Relaxed structures: ZrSiO4

In ZrSiO4, a fraction x of the Si atoms was replaced by Ge. Every composition used one cell of 12 atoms with 2 of these sites, and the atoms and the lattice relaxed.

Zr2SiGeO8 (I-4m2), relaxed in r2SCAN (VASP):
{"group": "I-4m2", "cell": {"a": 6.675, "c": 6.137}, "sites": [["Ge", "2b", 0, 0, 0.5], ["O", "8i", 0, 0.1889, 0.3053], ["O", "8i", 0, 0.3171, 0.9269], ["Si", "2d", 0, 0.5, 0.75], ["Zr", "2a", 0, 0, 0], ["Zr", "2c", 0, 0.5, 0.25]]}
